Relaxed structures: CoPt2Ni3

Films of CoPt2Ni3 with (11-20) faces were cut to different thicknesses. Each has the bulk's composition, and bare surfaces. The in-plane lattice was held at the bulk's, and all atoms relaxed.

CoPt2Ni3 (P3m1), spin-polarized, relaxed in PBEsol:
{"group": "P3m1", "cell": {"a": 2.625, "c": 12.365}, "sites": [["Co", "1a", 0, 0, 0.8455], ["Ni", "1b", "1/3", "2/3", 0.4997], ["Ni", "1b", "1/3", "2/3", 0.9993], ["Ni", "1c", "2/3", "1/3", 0.1551], ["Pt", "1a", 0, 0, 0.3278], ["Pt", "1c", "2/3", "1/3", 0.6727]]}

CoPt2Ni3 (P3m1), spin-polarized, relaxed in r2SCAN:
{"group": "P3m1", "cell": {"a": 2.642, "c": 12.504}, "sites": [["Co", "1a", 0, 0, 0.8455], ["Ni", "1b", "1/3", "2/3", 0.0001], ["Ni", "1b", "1/3", "2/3", 0.4993], ["Ni", "1c", "2/3", "1/3", 0.1553], ["Pt", "1a", 0, 0, 0.3279], ["Pt", "1c", "2/3", "1/3", 0.6719]]}

The (11-20) surface of CoPt2Ni3 (P3m1), 3.9 Å film, spin-polarized, relaxed in PBEsol:
18
Lattice="12.3655 0 0 0 4.5472 0 0 0 15.6253" pbc="T T F"
Pt 4.06 0.747 6.477
Pt 8.282 3.805 6.489
Ni 6.196 2.275 6.636
Ni 10.398 0.759 6.673
Ni 0.015 2.273 6.704
Co 1.957 3.783 6.704
Ni 6.176 0.018 7.813
Co 1.991 1.493 7.813
Pt 8.284 1.531 7.813
Pt 4.094 3.023 7.813
Ni 10.383 3.041 7.813
Ni 12.364 4.535 7.813
Ni 0.015 2.273 8.922
Co 1.957 3.783 8.921
Ni 10.398 0.759 8.952
Ni 6.196 2.275 8.989
Pt 4.06 0.747 9.149
Pt 8.282 3.805 9.136

The (11-20) surface of CoPt2Ni3 (P3m1), 3.9 Å film, spin-polarized, relaxed in r2SCAN:
18
Lattice="12.5044 0 0 0 4.5754 0 0 0 15.6253" pbc="T T F"
Pt 4.121 0.751 6.44
Pt 8.354 3.854 6.514
Ni 6.252 2.311 6.59
Ni 10.534 0.748 6.679
Ni 0.026 2.238 6.698
Co 1.978 3.842 6.675
Ni 6.225 0.034 7.813
Co 2.031 1.515 7.813
Pt 8.378 1.574 7.813
Pt 4.119 3.042 7.813
Ni 10.517 3.016 7.813
Ni 12.486 4.508 7.813
Ni 10.534 0.748 8.946
Ni 0.026 2.238 8.927
Ni 6.252 2.311 9.035
Co 1.978 3.842 8.95
Pt 8.354 3.854 9.112
Pt 4.121 0.751 9.186

The (11-20) surface of CoPt2Ni3 (P3m1), 5.3 Å film, spin-polarized, relaxed in PBEsol:
24
Lattice="12.3655 0 0 0 4.5472 0 0 0 16.938" pbc="T T F"
Pt 4.038 0.725 6.456
Pt 8.297 3.809 6.452
Ni 6.196 2.27 6.679
Ni 10.408 0.774 6.764
Ni 0.019 2.293 6.803
Co 1.947 3.771 6.815
Ni 6.191 0.005 7.736
Pt 8.275 1.539 7.747
Pt 4.107 3.004 7.732
Ni 12.358 0.002 7.791
Co 1.979 1.474 7.775
Ni 10.377 3.071 7.772
Ni 12.358 2.275 9.147
Pt 4.107 0.73 9.206
Ni 10.377 0.798 9.166
Ni 6.191 2.278 9.202
Co 1.979 3.747 9.163
Pt 8.275 3.812 9.191
Ni 0.019 0.019 10.135
Co 1.947 1.497 10.123
Ni 10.408 3.047 10.174
Ni 6.196 4.544 10.259
Pt 8.297 1.535 10.486
Pt 4.038 2.999 10.482

The (11-20) surface of CoPt2Ni3 (P3m1), 5.3 Å film, spin-polarized, relaxed in r2SCAN:
24
Lattice="12.5044 0 0 0 4.5754 0 0 0 16.938" pbc="T T F"
Pt 4.09 0.71 6.439
Pt 8.372 3.855 6.432
Ni 6.268 2.282 6.561
Ni 10.518 0.8 6.755
Ni 0.016 2.304 6.815
Co 1.986 3.791 6.831
Ni 6.267 0.012 7.729
Co 2.014 1.482 7.749
Pt 8.343 1.58 7.733
Pt 4.191 2.997 7.728
Ni 10.477 3.077 7.769
Ni 12.485 4.564 7.792
Ni 12.485 2.276 9.146
Pt 4.191 0.709 9.21
Ni 10.477 0.789 9.169
Ni 6.267 2.3 9.209
Co 2.014 3.77 9.189
Pt 8.343 3.868 9.205
Ni 0.016 0.016 10.123
Co 1.986 1.503 10.107
Ni 10.518 3.087 10.183
Ni 6.268 4.57 10.377
Pt 8.372 1.567 10.506
Pt 4.09 2.997 10.499

The (11-20) surface of CoPt2Ni3 (P3m1), 6.6 Å film, spin-polarized, relaxed in PBEsol:
30
Lattice="12.3655 0 0 0 4.5472 0 0 0 18.2506" pbc="T T F"
Pt 4.008 0.751 6.468
Pt 8.324 3.795 6.47
Ni 6.192 2.28 6.668
Ni 10.432 0.744 6.755
Ni 0.018 2.274 6.821
Co 1.923 3.797 6.796
Ni 6.187 0.013 7.716
Pt 8.289 1.525 7.711
Pt 4.089 3.023 7.707
Ni 10.392 3.036 7.84
Co 1.964 1.5 7.862
Ni 12.363 4.537 7.871
Pt 4.126 0.744 9.125
Ni 10.391 0.784 9.125
Ni 0.002 2.278 9.125
Ni 6.201 2.275 9.125
Co 1.969 3.765 9.125
Pt 8.252 3.809 9.125
Co 1.964 1.5 10.389
Ni 10.392 3.036 10.411
Ni 12.363 4.537 10.38
Ni 6.187 0.013 10.534
Pt 8.289 1.525 10.54
Pt 4.089 3.023 10.544
Ni 0.018 2.274 11.43
Ni 10.432 0.744 11.495
Co 1.923 3.797 11.455
Ni 6.192 2.28 11.583
Pt 4.008 0.751 11.783
Pt 8.324 3.795 11.78

The (11-20) surface of CoPt2Ni3 (P3m1), 6.6 Å film, spin-polarized, relaxed in r2SCAN:
30
Lattice="12.5044 0 0 0 4.5754 0 0 0 18.2506" pbc="T T F"
Pt 8.413 3.83 6.447
Pt 4.075 0.732 6.451
Ni 6.265 2.287 6.542
Ni 10.552 0.756 6.713
Ni 0.01 2.319 6.826
Co 1.957 3.809 6.806
Pt 8.356 1.547 7.691
Pt 4.163 3.014 7.698
Ni 6.266 4.569 7.714
Co 1.985 1.506 7.845
Ni 10.491 3.079 7.834
Ni 0.002 0.017 7.872
Pt 4.183 0.727 9.125
Ni 10.49 0.8 9.125
Ni 6.276 2.276 9.125
Ni 12.464 2.308 9.125
Co 1.989 3.75 9.125
Pt 8.336 3.84 9.125
Ni 0.002 0.017 10.379
Co 1.985 1.506 10.406
Ni 10.491 3.079 10.416
Ni 6.266 4.569 10.536
Pt 8.356 1.547 10.559
Pt 4.163 3.014 10.552
Ni 0.01 2.319 11.425
Co 1.957 3.809 11.445
Ni 10.552 0.756 11.538
Ni 6.265 2.287 11.708
Pt 4.075 0.732 11.799
Pt 8.413 3.83 11.804

The (11-20) surface of CoPt2Ni3 (P3m1), 7.9 Å film, spin-polarized, relaxed in PBEsol:
36
Lattice="12.3655 0 0 0 4.5472 0 0 0 19.5633" pbc="T T F"
Pt 4.011 0.738 6.434
Pt 8.333 3.8 6.442
Ni 6.193 2.278 6.642
Ni 10.44 0.747 6.793
Co 1.918 3.806 6.842
Ni 0.013 2.286 6.861
Ni 6.183 0.012 7.721
Pt 8.288 1.532 7.711
Pt 4.085 3.008 7.708
Ni 12.364 0.002 7.938
Co 1.964 1.496 7.861
Ni 10.395 3.043 7.88
Pt 4.108 0.731 9.103
Ni 6.192 2.269 9.113
Pt 8.255 3.814 9.099
Ni 10.391 0.793 9.178
Ni 0.01 2.272 9.18
Co 1.964 3.751 9.188
Co 1.964 1.477 10.375
Ni 10.391 3.066 10.386
Ni 0.01 4.546 10.384
Ni 6.192 4.543 10.45
Pt 8.255 1.541 10.464
Pt 4.108 3.005 10.461
Ni 12.364 2.275 11.625
Ni 10.395 0.769 11.683
Co 1.964 3.769 11.702
Ni 6.183 2.285 11.842
Pt 4.085 0.735 11.856
Pt 8.288 3.805 11.852
Ni 0.013 0.012 12.703
Co 1.918 1.532 12.721
Ni 10.44 3.02 12.771
Ni 6.193 0.004 12.921
Pt 8.333 1.527 13.121
Pt 4.011 3.012 13.129

The (11-20) surface of CoPt2Ni3 (P3m1), 7.9 Å film, spin-polarized, relaxed in r2SCAN:
36
Lattice="12.5044 0 0 0 4.5754 0 0 0 19.5633" pbc="T T F"
Pt 4.097 0.721 6.387
Pt 8.401 3.839 6.419
Ni 6.279 2.298 6.519
Ni 10.575 0.775 6.777
Ni 0.022 2.303 6.87
Co 1.96 3.837 6.865
Ni 6.252 0.018 7.688
Pt 8.391 1.562 7.696
Pt 4.163 3.001 7.682
Co 2.016 1.517 7.849
Ni 10.492 3.064 7.866
Ni 12.497 4.556 7.947
Pt 4.16 0.707 9.096
Ni 6.26 2.274 9.1
Pt 8.311 3.854 9.091
Ni 10.487 0.803 9.156
Ni 12.469 2.309 9.17
Co 1.96 3.742 9.229
Co 1.96 1.454 10.334
Ni 12.469 0.022 10.394
Ni 10.487 3.091 10.407
Pt 8.311 1.567 10.472
Pt 4.16 2.995 10.467
Ni 6.26 4.561 10.464
Ni 12.497 2.268 11.616
Ni 10.492 0.776 11.697
Co 2.016 3.804 11.715
Pt 4.163 0.713 11.881
Ni 6.252 2.306 11.876
Pt 8.391 3.849 11.868
Ni 0.022 0.015 12.694
Co 1.96 1.549 12.699
Ni 10.575 3.063 12.786
Ni 6.279 0.01 13.044
Pt 8.401 1.551 13.144
Pt 4.097 3.009 13.176
